Relaxed structures: FePtCo2Mn8

Superlattices of FePtCo2Mn8 and FePtCo2Pd8 were built with (010) interfaces. Each has n planes of Mn and then n of Pd, and n was varied. Indices refer to the conventional cell of the ordered crystal (Pm). Each stands free: its atoms and lattice relaxed, so the two kinds of layer share one in-plane lattice. The two pure crystals are given unstrained, in the same structure.

FePtCo2Mn4Pd4 (P1), 2 + 2 superlattice, spin-polarized, not the ground state, relaxed in r2SCAN:
12
Lattice="-0.0436 4.8122 -0.0801 0.1033 -0.0892 5.3095 6.7303 0.0004 0.1301" pbc="T T T"
Pd 2.226 3.24 0.149
Pd 4.439 1.571 0.247
Mn 4.527 4.019 1.202
Fe 2.062 0.759 1.306
Mn 6.732 2.399 1.368
Co 0.096 4.765 2.494
Mn 2.241 3.189 2.776
Mn 4.546 1.509 2.857
Pt 4.606 3.95 3.816
Pd 0.056 2.327 3.904
Pd 2.29 0.732 3.961
Co 0.136 -0.075 5.291

FePtCo2Mn4Pd4 (P1), 4 + 4 superlattice, spin-polarized, relaxed in PBEsol (doubtful):
24
Lattice="0.0835 -4.5386 -0.0027 -6.4364 0.0577 -0.0328 -0.0538 -0.0069 -10.6601" pbc="T T T"
Co -6.405 -4.465 -10.627
Mn -2.163 -3.056 -10.58
Mn -4.362 -1.412 -10.571
Fe -4.298 -3.675 -9.474
Mn -6.407 -2.246 -9.438
Mn -2.197 -0.708 -9.339
Co -6.417 0.022 -8.238
Mn -2.047 -3.046 -8.051
Mn -4.298 -1.428 -8.067
Pd -4.273 -3.752 -6.847
Pd -6.393 -2.229 -6.815
Pt -2.091 -0.735 -6.802
Pd -2.118 -3.037 -5.354
Pd -4.285 -1.451 -5.355
Co -6.406 0.049 -5.316
Fe -4.361 -3.783 -4.072
Pd -6.384 -2.245 -3.989
Pd -2.109 -0.723 -3.975
Co -6.344 -4.464 -2.634
Pd -2.156 -3.044 -2.581
Pd -4.326 -1.472 -2.562
Mn -4.321 -3.766 -1.303
Mn -0.004 -2.269 -1.269
Pt -2.105 -0.754 -1.177

FePtCo2Mn4Pd4 (P1), 4 + 4 superlattice, spin-polarized, relaxed in r2SCAN (doubtful):
24
Lattice="0.0673 -4.7214 0.0001 -6.6537 0.0331 -0.0169 -0.0283 -0.0003 -10.8595" pbc="T T T"
Co -6.489 -4.656 -10.83
Mn -2.215 -3.207 -10.842
Mn -4.417 -1.547 -10.827
Fe -4.48 -3.9 -9.58
Mn -6.631 -2.372 -9.52
Mn -2.116 -0.781 -9.499
Co -6.574 -4.671 -8.178
Mn -2.206 -3.172 -8.1
Mn -4.439 -1.494 -8.087
Pd -4.461 -3.901 -6.888
Pd 0.014 -2.349 -6.866
Pt -2.168 -0.763 -6.883
Co 0.047 -4.704 -5.375
Pd -2.22 -3.157 -5.423
Pd -4.446 -1.495 -5.415
Fe -4.486 -3.93 -4.199
Pd -6.592 -2.374 -4.067
Pd -2.18 -0.763 -4.055
Co 0.035 -4.706 -2.787
Pd -2.232 -3.172 -2.67
Pd -4.443 -1.542 -2.653
Mn -4.454 -3.953 -1.414
Mn 0.009 -2.3 -1.413
Pt -2.142 -0.796 -1.234

FePtCo2Pd8 (Pm), spin-polarized, relaxed in r2SCAN:
{"group": "Pm", "cell": {"a": 4.713, "b": 5.47, "c": 6.643, "beta": 90.57}, "sites": [["Co", "2c", 0.996, 0.235, 0.0038], ["Fe", "1a", 0.164, 0, 0.3229], ["Pd", "1a", 0.4838, 0, 0.0055], ["Pd", "1a", 0.8371, 0, 0.6727], ["Pd", "1b", 0.1672, 0.5, 0.3232], ["Pd", "1b", 0.4975, 0.5, 0.001], ["Pd", "2c", 0.3313, 0.2484, 0.6639], ["Pd", "2c", 0.6778, 0.2462, 0.3299], ["Pt", "1b", 0.8401, 0.5, 0.6795]]}
